Relaxed structures: WMo3C4

Films of WMo3C4 with (100) faces were cut to different thicknesses. Each has the bulk's composition, and bare surfaces. Indices refer to the conventional cell of the ordered crystal (Pmn21). On the hexagonal axes of the simpler crystal in which Mo and W aren't told apart, (100) is of the type {11-20}. The in-plane lattice was held at the bulk's, and all atoms relaxed.

The (100) surface of WMo3C4 (Pmn21), 4.3 Å film, relaxed in r2SCAN:
24
Lattice="11.2926 0 0 0 5.0429 0 0 0 15.8926" pbc="T T F"
C 2.832 3.455 6.638
C 11.284 3.456 6.64
W 1.412 4.906 6.622
Mo 4.235 4.936 6.596
Mo 7.057 4.93 6.603
Mo 9.881 4.942 6.594
C 5.646 3.475 6.652
C 8.471 3.476 6.653
C 2.825 0.862 7.946
C 5.641 0.877 7.946
C 8.476 0.884 7.946
C 11.288 0.87 7.946
Mo 1.417 2.501 7.946
Mo 4.233 2.51 7.946
Mo 7.053 2.513 7.946
W 9.882 2.517 7.946
C 5.646 3.475 9.24
C 8.471 3.476 9.24
C 2.832 3.455 9.254
C 11.284 3.456 9.253
W 1.412 4.906 9.271
Mo 4.235 4.936 9.296
Mo 7.057 4.93 9.29
Mo 9.881 4.942 9.299

The (100) surface of WMo3C4 (Pmn21), 4.3 Å film, relaxed in PBEsol:
24
Lattice="11.2486 0 0 0 5.0112 0 0 0 15.8926" pbc="T T F"
C 2.823 3.434 6.649
C 11.242 3.433 6.647
W 1.407 4.886 6.624
Mo 4.219 4.911 6.602
Mo 7.029 4.906 6.61
Mo 9.842 4.913 6.601
C 5.624 3.452 6.663
C 8.434 3.452 6.662
C 2.818 0.852 7.946
C 5.619 0.862 7.946
C 8.441 0.865 7.946
C 11.242 0.856 7.946
Mo 1.411 2.486 7.946
Mo 4.219 2.492 7.946
Mo 7.025 2.494 7.946
W 9.842 2.498 7.946
C 2.823 3.434 9.244
C 11.242 3.433 9.246
C 5.624 3.452 9.23
C 8.434 3.452 9.231
W 1.407 4.886 9.269
Mo 4.219 4.911 9.29
Mo 7.029 4.906 9.283
Mo 9.842 4.913 9.292

The (100) surface of WMo3C4 (Pmn21), 5.8 Å film, relaxed in r2SCAN:
32
Lattice="11.2926 0 0 0 5.0429 0 0 0 17.339" pbc="T T F"
W 1.413 4.918 6.622
Mo 4.229 4.928 6.596
Mo 7.056 4.926 6.593
Mo 9.886 4.93 6.586
C 0 3.467 6.654
C 2.828 3.467 6.657
C 5.642 3.48 6.657
C 8.47 3.479 6.652
C 2.824 0.848 7.931
C 0 0.855 7.917
C 5.644 0.854 7.92
C 8.471 0.86 7.906
Mo 1.417 2.516 7.946
Mo 4.235 2.515 7.95
Mo 7.053 2.514 7.941
W 9.88 2.51 7.933
C 0 3.376 9.422
C 2.822 3.382 9.432
C 5.648 3.376 9.419
C 8.469 3.37 9.408
W 1.412 5.031 9.406
Mo 4.24 5.036 9.398
Mo 7.057 5.036 9.389
Mo 9.876 5.037 9.393
C 0 0.946 10.685
C 8.465 0.946 10.682
C 2.822 0.957 10.687
C 5.65 0.959 10.682
Mo 4.237 2.404 10.746
Mo 7.063 2.407 10.743
W 9.879 2.396 10.717
Mo 1.407 2.408 10.753

The (100) surface of WMo3C4 (Pmn21), 5.8 Å film, relaxed in PBEsol:
32
Lattice="11.2486 0 0 0 5.0112 0 0 0 17.339" pbc="T T F"
W 1.409 4.896 6.626
Mo 4.215 4.906 6.607
Mo 7.027 4.904 6.605
Mo 9.845 4.907 6.597
C 0 3.446 6.662
C 2.818 3.445 6.667
C 5.621 3.458 6.67
C 8.434 3.459 6.666
C 2.815 0.837 7.941
C 5.622 0.842 7.933
C 8.437 0.845 7.923
C 11.247 0.841 7.931
Mo 1.411 2.498 7.947
Mo 7.025 2.497 7.944
W 9.841 2.493 7.936
Mo 4.22 2.497 7.952
C 0.001 3.346 9.408
C 5.626 3.347 9.406
C 8.433 3.343 9.398
C 2.812 3.351 9.416
W 1.407 4.998 9.403
Mo 4.223 5.002 9.395
Mo 7.029 5.003 9.387
Mo 9.837 5.004 9.392
C 0 0.94 10.677
C 8.43 0.94 10.672
C 2.814 0.954 10.673
C 5.628 0.952 10.669
Mo 1.403 2.401 10.741
Mo 4.221 2.398 10.734
Mo 7.033 2.4 10.732
W 9.84 2.391 10.713

The (100) surface of WMo3C4 (Pmn21), 7.2 Å film, relaxed in r2SCAN:
40
Lattice="11.2926 0 0 0 5.0429 0 0 0 18.7853" pbc="T T F"
C 2.83 3.475 6.646
W 1.412 4.928 6.603
Mo 4.231 4.946 6.577
Mo 7.057 4.941 6.58
Mo 9.883 4.948 6.575
C 5.645 3.489 6.652
C 8.47 3.489 6.654
C 11.286 3.476 6.65
C 2.824 0.838 7.928
C 5.646 0.848 7.925
C 11.291 0.846 7.925
C 8.47 0.856 7.922
Mo 1.416 2.508 7.941
Mo 4.236 2.508 7.945
Mo 7.054 2.51 7.947
W 9.88 2.509 7.943
Mo 9.875 0 9.393
C 8.471 3.349 9.393
C 11.291 3.348 9.393
C 2.824 3.351 9.393
C 5.646 3.352 9.393
W 1.412 5.021 9.393
Mo 4.241 5.033 9.393
Mo 7.057 5.031 9.393
Mo 1.416 2.508 10.844
Mo 4.236 2.508 10.841
Mo 7.054 2.51 10.838
W 9.88 2.509 10.842
C 2.824 0.838 10.857
C 5.646 0.848 10.86
C 11.291 0.846 10.86
C 8.47 0.856 10.864
C 2.83 3.475 12.139
C 5.645 3.489 12.133
C 8.47 3.489 12.131
C 11.286 3.476 12.135
W 1.412 4.928 12.182
Mo 4.231 4.946 12.208
Mo 7.057 4.941 12.205
Mo 9.883 4.948 12.21

The (100) surface of WMo3C4 (Pmn21), 7.2 Å film, relaxed in PBEsol:
40
Lattice="11.2486 0 0 0 5.0112 0 0 0 18.7853" pbc="T T F"
W 1.408 4.905 6.612
Mo 4.216 4.921 6.593
Mo 7.029 4.917 6.596
Mo 9.844 4.922 6.59
C 2.821 3.453 6.662
C 5.623 3.469 6.674
C 8.434 3.469 6.673
C 11.244 3.453 6.662
C 2.815 0.831 7.941
C 5.624 0.837 7.939
C 8.436 0.843 7.936
C 11.247 0.836 7.938
Mo 1.411 2.493 7.947
W 9.841 2.492 7.948
Mo 4.22 2.492 7.953
Mo 7.026 2.494 7.955
C 0 3.324 9.393
C 2.815 3.326 9.393
C 5.624 3.328 9.393
C 8.435 3.325 9.393
W 1.407 4.988 9.393
Mo 4.224 4.999 9.393
Mo 7.029 4.997 9.393
Mo 9.837 5.006 9.393
C 2.815 0.831 10.844
C 5.624 0.837 10.846
C 8.436 0.843 10.85
C 11.247 0.836 10.848
Mo 1.411 2.493 10.838
Mo 4.22 2.492 10.833
Mo 7.026 2.494 10.83
W 9.841 2.492 10.837
C 2.821 3.453 12.123
C 5.623 3.469 12.112
C 8.434 3.469 12.112
C 11.244 3.453 12.123
W 1.408 4.905 12.173
Mo 4.216 4.921 12.192
Mo 7.029 4.917 12.189
Mo 9.844 4.922 12.195
